Relaxed structures: Ag5CuSn2

In Ag5CuSn2, one Ag atom in 20 (site 2 of 5) was replaced by Ni, Zn or Au. All runs used one cell of 32 atoms, in which the atoms and the lattice relaxed.

Ag5CuSn2 (Fmm2), relaxed in r2SCAN:
{"group": "Fmm2", "cell": {"a": 9.437, "b": 12.014, "c": 10.216}, "sites": [["Ag", "4a", 0, 0, 0.0949], ["Ag", "4a", 0, 0, 0.5873], ["Ag", "8b", 0.25, 0.25, 0.411], ["Ag", "8c", 0, 0.1249, 0.8356], ["Ag", "16e", 0.246, 0.1256, 0.1686], ["Cu", "8c", 0, 0.1258, 0.3306], ["Sn", "8c", 0, 0.2483, 0.5846], ["Sn", "8d", 0.2359, 0, 0.4099]]}

Ag5CuSn2 (Fmm2), relaxed in PBEsol:
{"group": "Fmm2", "cell": {"a": 9.346, "b": 11.817, "c": 10.146}, "sites": [["Ag", "4a", 0, 0, 0.0939], ["Ag", "4a", 0, 0, 0.586], ["Ag", "8b", 0.25, 0.25, 0.4113], ["Ag", "8c", 0, 0.1253, 0.834], ["Ag", "16e", 0.246, 0.1257, 0.1693], ["Cu", "8c", 0, 0.1237, 0.3305], ["Sn", "8c", 0, 0.2484, 0.5831], ["Sn", "8d", 0.239, 0, 0.4124]]}

Ag5CuSn2 (Fmm2), relaxed in r2SCAN+rVV10:
{"group": "Fmm2", "cell": {"a": 9.398, "b": 11.905, "c": 10.155}, "sites": [["Ag", "4a", 0, 0, 0.0944], ["Ag", "4a", 0, 0, 0.5869], ["Ag", "8b", 0.25, 0.25, 0.4113], ["Ag", "8c", 0, 0.1251, 0.8353], ["Ag", "16e", 0.246, 0.1256, 0.1685], ["Cu", "8c", 0, 0.1252, 0.3309], ["Sn", "8c", 0, 0.2483, 0.5844], ["Sn", "8d", 0.2366, 0, 0.4104]]}

Ag5CuSn2 (Fmm2), relaxed in HSE06:
{"group": "Fmm2", "cell": {"a": 9.496, "b": 12.077, "c": 10.259}, "sites": [["Ag", "4a", 0, 0, 0.0935], ["Ag", "4a", 0, 0, 0.584], ["Ag", "8b", 0.25, 0.25, 0.4123], ["Ag", "8c", 0, 0.1253, 0.8353], ["Ag", "16e", 0.2467, 0.1254, 0.1682], ["Cu", "8c", 0, 0.1263, 0.3316], ["Sn", "8c", 0, 0.249, 0.5855], ["Sn", "8d", 0.2385, 0, 0.4101]]}

Ni substituting for Ag (site 2 of 5) in Ag5CuSn2 (Fmm2), 1 in 20, relaxed in r2SCAN:
{"group": "Amm2", "cell": {"a": 9.453, "b": 11.818, "c": 10.228}, "sites": [["Ag", "2a", 0, 0, 0.0982], ["Ag", "2a", 0, 0, 0.5827], ["Ag", "2b", 0.5, 0, 0.083], ["Ag", "4d", 0, 0.1261, 0.8338], ["Ag", "4e", 0.5, 0.1286, 0.3314], ["Ag", "8f", 0.2471, 0.1264, 0.1711], ["Ag", "8f", 0.2508, 0.2486, 0.9127], ["Ag", "8f", 0.2547, 0.1223, 0.67], ["Cu", "4d", 0, 0.1174, 0.3364], ["Cu", "4e", 0.5, 0.1074, 0.8151], ["Ni", "2b", 0.5, 0, 0.5754], ["Sn", "4c", 0.2514, 0, 0.4176], ["Sn", "4c", 0.2599, 0, 0.9153], ["Sn", "4d", 0, 0.2487, 0.5854], ["Sn", "4e", 0.5, 0.2383, 0.5877]]}

Ni substituting for Ag (site 2 of 5) in Ag5CuSn2 (Fmm2), 1 in 20, relaxed in PBEsol:
{"group": "Amm2", "cell": {"a": 9.347, "b": 11.661, "c": 10.142}, "sites": [["Ag", "2a", 0, 0, 0.0954], ["Ag", "2a", 0, 0, 0.582], ["Ag", "2b", 0.5, 0, 0.0831], ["Ag", "4d", 0, 0.1262, 0.8321], ["Ag", "4e", 0.5, 0.1282, 0.3306], ["Ag", "8f", 0.2467, 0.1263, 0.1715], ["Ag", "8f", 0.2503, 0.249, 0.9127], ["Ag", "8f", 0.256, 0.1227, 0.6704], ["Cu", "4d", 0, 0.1175, 0.3348], ["Cu", "4e", 0.5, 0.1106, 0.8196], ["Ni", "2b", 0.5, 0, 0.5794], ["Sn", "4c", 0.2521, 0, 0.419], ["Sn", "4c", 0.2581, 0, 0.9163], ["Sn", "4d", 0, 0.2485, 0.584], ["Sn", "4e", 0.5, 0.2406, 0.5845]]}

Ni substituting for Ag (site 2 of 5) in Ag5CuSn2 (Fmm2), 1 in 20, relaxed in r2SCAN+rVV10:
{"group": "Amm2", "cell": {"a": 9.393, "b": 11.737, "c": 10.164}, "sites": [["Ag", "2a", 0, 0, 0.0969], ["Ag", "2a", 0, 0, 0.5827], ["Ag", "2b", 0.5, 0, 0.0831], ["Ag", "4d", 0, 0.1262, 0.8335], ["Ag", "4e", 0.5, 0.1284, 0.3312], ["Ag", "8f", 0.2468, 0.1263, 0.171], ["Ag", "8f", 0.2509, 0.2488, 0.9128], ["Ag", "8f", 0.2553, 0.1224, 0.6699], ["Cu", "4d", 0, 0.118, 0.336], ["Cu", "4e", 0.5, 0.1089, 0.8176], ["Ni", "2b", 0.5, 0, 0.5757], ["Sn", "4c", 0.2512, 0, 0.4176], ["Sn", "4c", 0.2594, 0, 0.9153], ["Sn", "4d", 0, 0.2485, 0.5852], ["Sn", "4e", 0.5, 0.2393, 0.587]]}

Ni substituting for Ag (site 2 of 5) in Ag5CuSn2 (Fmm2), 1 in 20, relaxed in HSE06:
{"group": "Amm2", "cell": {"a": 9.51, "b": 11.863, "c": 10.273}, "sites": [["Ag", "2a", 0, 0, 0.0953], ["Ag", "2a", 0, 0, 0.5802], ["Ag", "2b", 0.5, 0, 0.0792], ["Ag", "4d", 0, 0.1264, 0.8337], ["Ag", "4e", 0.5, 0.1291, 0.329], ["Ag", "8f", 0.2474, 0.126, 0.1704], ["Ag", "8f", 0.2508, 0.2492, 0.9139], ["Ag", "8f", 0.2547, 0.1222, 0.6705], ["Cu", "4d", 0, 0.1193, 0.3363], ["Cu", "4e", 0.5, 0.1106, 0.8214], ["Ni", "2b", 0.5, 0, 0.57], ["Sn", "4c", 0.2546, 0, 0.4185], ["Sn", "4c", 0.2572, 0, 0.9154], ["Sn", "4d", 0, 0.2491, 0.5864], ["Sn", "4e", 0.5, 0.236, 0.5874]]}

Zn substituting for Ag (site 2 of 5) in Ag5CuSn2 (Fmm2), 1 in 20, relaxed in r2SCAN:
{"group": "Amm2", "cell": {"a": 9.343, "b": 11.93, "c": 10.364}, "sites": [["Ag", "2a", 0, 0, 0.0945], ["Ag", "2a", 0, 0, 0.5859], ["Ag", "2b", 0.5, 0, 0.0897], ["Ag", "4d", 0, 0.1252, 0.8322], ["Ag", "4e", 0.5, 0.1248, 0.3357], ["Ag", "8f", 0.2461, 0.1269, 0.1697], ["Ag", "8f", 0.2503, 0.2494, 0.9095], ["Ag", "8f", 0.2569, 0.1232, 0.6679], ["Cu", "4d", 0, 0.1249, 0.3291], ["Cu", "4e", 0.5, 0.1243, 0.828], ["Sn", "4c", 0.2384, 0, 0.4103], ["Sn", "4c", 0.2631, 0, 0.9133], ["Sn", "4d", 0, 0.2481, 0.5822], ["Sn", "4e", 0.5, 0.2484, 0.0818], ["Zn", "2b", 0.5, 0, 0.6164]]}

Zn substituting for Ag (site 2 of 5) in Ag5CuSn2 (Fmm2), 1 in 20, relaxed in PBEsol:
{"group": "Amm2", "cell": {"a": 9.27, "b": 11.792, "c": 10.231}, "sites": [["Ag", "2a", 0, 0, 0.0937], ["Ag", "2a", 0, 0, 0.5857], ["Ag", "2b", 0.5, 0, 0.0878], ["Ag", "4d", 0, 0.1254, 0.8319], ["Ag", "4e", 0.5, 0.1242, 0.3357], ["Ag", "8f", 0.2461, 0.1267, 0.1694], ["Ag", "8f", 0.2503, 0.2497, 0.9098], ["Ag", "8f", 0.2572, 0.1235, 0.6681], ["Cu", "4d", 0, 0.125, 0.3287], ["Cu", "4e", 0.5, 0.1254, 0.8296], ["Sn", "4c", 0.2391, 0, 0.4115], ["Sn", "4c", 0.2608, 0, 0.9142], ["Sn", "4d", 0, 0.2479, 0.5813], ["Sn", "4e", 0.5, 0.2477, 0.0815], ["Zn", "2b", 0.5, 0, 0.6149]]}

Zn substituting for Ag (site 2 of 5) in Ag5CuSn2 (Fmm2), 1 in 20, relaxed in r2SCAN+rVV10:
{"group": "Amm2", "cell": {"a": 9.313, "b": 11.847, "c": 10.268}, "sites": [["Ag", "2a", 0, 0, 0.0937], ["Ag", "2a", 0, 0, 0.5857], ["Ag", "2b", 0.5, 0, 0.0888], ["Ag", "4d", 0, 0.1253, 0.8325], ["Ag", "4e", 0.5, 0.1246, 0.3364], ["Ag", "8f", 0.2462, 0.1268, 0.1695], ["Ag", "8f", 0.2504, 0.2493, 0.9101], ["Ag", "8f", 0.257, 0.1234, 0.6677], ["Cu", "4d", 0, 0.125, 0.3294], ["Cu", "4e", 0.5, 0.1231, 0.8279], ["Sn", "4c", 0.2383, 0, 0.4105], ["Sn", "4c", 0.2621, 0, 0.9133], ["Sn", "4d", 0, 0.248, 0.5828], ["Sn", "4e", 0.5, 0.2482, 0.0825], ["Zn", "2b", 0.5, 0, 0.6116]]}

Zn substituting for Ag (site 2 of 5) in Ag5CuSn2 (Fmm2), 1 in 20, relaxed in HSE06:
{"group": "Amm2", "cell": {"a": 9.401, "b": 12.002, "c": 10.393}, "sites": [["Ag", "2a", 0, 0, 0.0921], ["Ag", "2a", 0, 0, 0.5831], ["Ag", "2b", 0.5, 0, 0.0855], ["Ag", "4d", 0, 0.1255, 0.8323], ["Ag", "4e", 0.5, 0.1247, 0.3363], ["Ag", "8f", 0.2466, 0.1265, 0.1696], ["Ag", "8f", 0.2506, 0.2493, 0.9115], ["Ag", "8f", 0.2564, 0.1232, 0.668], ["Cu", "4d", 0, 0.1259, 0.3302], ["Cu", "4e", 0.5, 0.1236, 0.8286], ["Sn", "4c", 0.2401, 0, 0.4105], ["Sn", "4c", 0.2604, 0, 0.9134], ["Sn", "4d", 0, 0.2486, 0.5835], ["Sn", "4e", 0.5, 0.2482, 0.0838], ["Zn", "2b", 0.5, 0, 0.6053]]}

Au substituting for Ag (site 2 of 5) in Ag5CuSn2 (Fmm2), 1 in 20, relaxed in r2SCAN:
{"group": "Amm2", "cell": {"a": 9.445, "b": 11.919, "c": 10.291}, "sites": [["Ag", "2a", 0, 0, 0.0961], ["Ag", "2a", 0, 0, 0.5841], ["Ag", "2b", 0.5, 0, 0.087], ["Ag", "4d", 0, 0.1252, 0.8343], ["Ag", "4e", 0.5, 0.1277, 0.3313], ["Ag", "8f", 0.2466, 0.1262, 0.1693], ["Ag", "8f", 0.2496, 0.2499, 0.9112], ["Ag", "8f", 0.2526, 0.1256, 0.6702], ["Au", "2b", 0.5, 0, 0.5965], ["Cu", "4d", 0, 0.1238, 0.3308], ["Cu", "4e", 0.5, 0.1191, 0.8307], ["Sn", "4c", 0.2394, 0, 0.411], ["Sn", "4c", 0.261, 0, 0.9138], ["Sn", "4d", 0, 0.2485, 0.5843], ["Sn", "4e", 0.5, 0.2491, 0.5806]]}

Au substituting for Ag (site 2 of 5) in Ag5CuSn2 (Fmm2), 1 in 20, relaxed in PBEsol:
{"group": "Amm2", "cell": {"a": 9.356, "b": 11.764, "c": 10.19}, "sites": [["Ag", "2a", 0, 0, 0.0948], ["Ag", "2a", 0, 0, 0.5838], ["Ag", "2b", 0.5, 0, 0.0863], ["Ag", "4d", 0, 0.1253, 0.8333], ["Ag", "4e", 0.5, 0.1271, 0.3315], ["Ag", "8f", 0.2463, 0.1259, 0.1697], ["Ag", "8f", 0.2496, 0.2499, 0.9113], ["Ag", "8f", 0.2528, 0.1258, 0.6702], ["Au", "2b", 0.5, 0, 0.5961], ["Cu", "4d", 0, 0.1227, 0.3309], ["Cu", "4e", 0.5, 0.1203, 0.8306], ["Sn", "4c", 0.2416, 0, 0.413], ["Sn", "4c", 0.2595, 0, 0.9147], ["Sn", "4d", 0, 0.2486, 0.5829], ["Sn", "4e", 0.5, 0.2497, 0.08]]}

Au substituting for Ag (site 2 of 5) in Ag5CuSn2 (Fmm2), 1 in 20, relaxed in r2SCAN+rVV10:
{"group": "Amm2", "cell": {"a": 9.406, "b": 11.849, "c": 10.196}, "sites": [["Ag", "2a", 0, 0, 0.0955], ["Ag", "2a", 0, 0, 0.5844], ["Ag", "2b", 0.5, 0, 0.0862], ["Ag", "4d", 0, 0.1252, 0.8346], ["Ag", "4e", 0.5, 0.127, 0.3319], ["Ag", "8f", 0.2467, 0.1261, 0.1691], ["Ag", "8f", 0.2499, 0.2498, 0.9115], ["Ag", "8f", 0.2526, 0.1256, 0.6698], ["Au", "2b", 0.5, 0, 0.5952], ["Cu", "4d", 0, 0.1244, 0.3311], ["Cu", "4e", 0.5, 0.1202, 0.8305], ["Sn", "4c", 0.2392, 0, 0.4111], ["Sn", "4c", 0.2608, 0, 0.9134], ["Sn", "4d", 0, 0.2486, 0.5847], ["Sn", "4e", 0.5, 0.2496, 0.5814]]}

Au substituting for Ag (site 2 of 5) in Ag5CuSn2 (Fmm2), 1 in 20, relaxed in HSE06:
{"group": "Amm2", "cell": {"a": 9.496, "b": 12.001, "c": 10.314}, "sites": [["Ag", "2a", 0, 0, 0.0941], ["Ag", "2a", 0, 0, 0.5808], ["Ag", "2b", 0.5, 0, 0.0836], ["Ag", "4d", 0, 0.1251, 0.8343], ["Ag", "4e", 0.5, 0.1277, 0.3316], ["Ag", "8f", 0.2472, 0.126, 0.169], ["Ag", "8f", 0.2497, 0.2497, 0.9126], ["Ag", "8f", 0.2524, 0.1251, 0.6696], ["Au", "2b", 0.5, 0, 0.593], ["Cu", "4d", 0, 0.1248, 0.3322], ["Cu", "4e", 0.5, 0.12, 0.8306], ["Sn", "4c", 0.2426, 0, 0.4114], ["Sn", "4c", 0.2588, 0, 0.9137], ["Sn", "4d", 0, 0.2492, 0.5859], ["Sn", "4e", 0.5, 0.2483, 0.582]]}
